Crystal record: ZrMn9In2 (P4/mbm)

The starting structure is that of ErNi9In2 (P4/mbm), with Ni replaced by Mn, and Er replaced by Zr.

VASP relaxed the atoms and the lattice in PBE, with PBE PAW potentials (Mn_pv, Zr_sv, In_d), a 520 eV cutoff, Gaussian smearing of 0.1 eV and 3×3×6 k-points along the computed cell's own vectors. The spins are collinear and spin–orbit coupling is left out, so no moment has an orbital part. An atom's moment is the part within a sphere round it, so the atoms' moments needn't add up to the cell's. In a test, such moments on V to Ni lay typically 0.2 to 0.4 μB from measured ordered moments.

Computing times, on virtual CPUs of a shared Intel Xeon server
Method | k-points | Work | Runs | Total CPU time
PBE (VASP) | 3×3×6 | 1 cell of 24 atoms, relaxed | 7 | 6.2 h
A total includes any relaxation, mostly from another method's geometry, and further runs for band edges, spin states, other properties or references, whose cells and meshes can differ.

The PBE formation energy is against the pure elements, each relaxed by the same method, and has no fitted corrections. In a test on known compounds, such values lay typically 0.05 eV per atom from measured enthalpies, and over 0.18 in one case of ten.

The crystal is tetragonal (P4/mbm). Its 24-atom cell in POSCAR format:
ZrMn9In2
1.0
8.3262 0 0
0 8.3262 0
0 0 4.9373
Mn Zr In
18 2 4
Direct
0 0.5 0.5
0.5 0 0.5
0.5722 0.7059 0.5
0.4278 0.2941 0.5
0.9278 0.2059 0.5
0.0722 0.7941 0.5
0.7059 0.4278 0.5
0.2941 0.5722 0.5
0.2059 0.0722 0.5
0.7941 0.9278 0.5
0.3241 0.8241 0.7526
0.6759 0.1759 0.7526
0.1759 0.3241 0.7526
0.8241 0.6759 0.7526
0.6759 0.1759 0.2474
0.3241 0.8241 0.2474
0.8241 0.6759 0.2474
0.1759 0.3241 0.2474
0.5 0.5 0
0 0 0
0.1248 0.6248 0
0.8752 0.3752 0
0.3752 0.1248 0
0.6248 0.8752 0

Spin moments in μB, in the same order of atoms:
PBE: 1.69 1.69 2.20 2.20 2.20 2.20 2.20 2.20 2.20 2.20 −2.03 −2.03 −2.03 −2.03 −2.03 −2.03 −2.03 −2.03 −0.06 −0.06 −0.01 −0.01 −0.01 −0.01

Net spin moment of the 24-atom cell: PBE gives 4.52 μB
Formation energy: PBE gives 0.087 eV/atom
Volume: PBE gives 14.26 Å³ per atom

In PBE the state given has antiparallel spins that don't cancel, and no gap or one of under 0.1 eV. Its spins started with sizes of 4 μB on Mn. The crystal was relaxed from a start with parallel spins. No other order was tried, so the true one is left open. The relaxation kept the symmetry of the atoms and their starting spins. Any distortions of under 0.02 Å were then averaged out.

As the formation energy is positive, the crystal is unstable against its elements in this method.